Relaxed structures: SnMgO2

Films of SnMgO2 with (100) faces were cut to different thicknesses. Each has the bulk's composition, and bare surfaces. Indices refer to the conventional cell of the ordered crystal (P4/nmm). The in-plane lattice was held at the bulk's, and all atoms relaxed.

SnMgO2 (P4/nmm), relaxed in PBE (VASP):
{"group": "P4/nmm", "origin": 2, "cell": {"a": 3.129, "c": 11.661}, "sites": [["Mg", "2c", 0.25, 0.25, 0.0865], ["O", "2c", 0.25, 0.25, 0.5637], ["O", "2c", 0.25, 0.25, 0.9086], ["Sn", "2c", 0.25, 0.25, 0.3717]]}

The (100) surface of SnMgO2 (P4/nmm), 4.7 Å film, relaxed in PBE (VASP):
12
Lattice="3.1293 0 0 0 11.6592 0 0 0 16.1099" pbc="T T F"
Sn 2.771 0.003 6.387
O 2.771 9.674 6.678
Mg 2.771 3.498 6.795
O 2.771 5.356 6.753
O 1.206 0.103 8.055
O 1.206 3.059 8.055
Mg 1.206 5.712 8.055
Sn 1.206 8.81 8.055
Mg 2.771 3.498 9.315
O 2.771 5.356 9.357
O 2.771 9.674 9.431
Sn 2.771 0.003 9.723

The (100) surface of SnMgO2 (P4/nmm), 6.2 Å film, relaxed in PBE (VASP):
16
Lattice="3.1293 0 0 0 11.6592 0 0 0 17.6648" pbc="T T F"
O 2.771 10.009 6.042
Sn 2.771 0.435 6.707
O 2.771 5.446 6.915
Mg 2.771 3.577 7.13
Sn 1.206 9.162 7.164
Mg 1.206 6.12 7.828
O 1.206 11.244 7.92
O 1.206 2.796 8.028
O 2.771 6.191 9.637
O 2.771 9.402 9.745
Mg 2.771 2.866 9.837
Mg 1.206 5.41 10.535
Sn 2.771 11.484 10.501
O 1.206 3.54 10.75
Sn 1.206 8.552 10.958
O 1.206 10.636 11.623

The (100) surface of SnMgO2 (P4/nmm), 7.8 Å film, relaxed in PBE (VASP):
20
Lattice="3.1293 0 0 0 11.6592 0 0 0 19.2197" pbc="T T F"
Sn 2.771 11.509 6.171
O 2.771 9.473 6.44
Mg 2.771 3.653 6.949
O 2.771 5.516 6.859
O 1.206 11.402 7.686
Sn 1.206 8.828 7.793
O 1.206 3.194 8.083
Mg 1.206 5.694 8.082
Sn 2.771 0.161 9.61
Mg 2.771 3.417 9.61
O 2.771 5.457 9.61
O 2.771 9.759 9.61
O 1.206 3.194 11.137
Mg 1.206 5.694 11.137
Sn 1.206 8.828 11.427
O 1.206 11.402 11.534
Mg 2.771 3.653 12.271
O 2.771 5.516 12.36
O 2.771 9.473 12.78
Sn 2.771 11.509 13.049

The (100) surface of SnMgO2 (P4/nmm), 9.3 Å film, relaxed in PBE (VASP):
24
Lattice="3.1293 0 0 0 11.6592 0 0 0 20.7746" pbc="T T F"
O 2.771 10.171 5.746
Sn 2.771 0.535 6.378
O 2.771 5.657 6.93
Sn 1.206 9.242 6.888
Mg 2.771 3.772 6.959
O 1.206 11.457 7.599
O 1.206 3.342 8.092
Mg 1.206 5.779 8.119
O 2.771 9.686 9.451
Mg 2.771 3.473 9.69
O 2.771 5.595 9.731
Sn 2.771 0.123 10.065
Sn 1.206 8.863 10.71
O 1.206 3.392 11.044
Mg 1.206 5.514 11.085
O 1.206 10.96 11.324
Mg 2.771 3.208 12.656
O 2.771 5.645 12.682
O 2.771 9.189 13.176
O 1.206 3.329 13.845
Mg 1.206 5.214 13.816
Sn 2.771 11.404 13.887
Sn 1.206 8.451 14.397
O 1.206 10.475 15.029
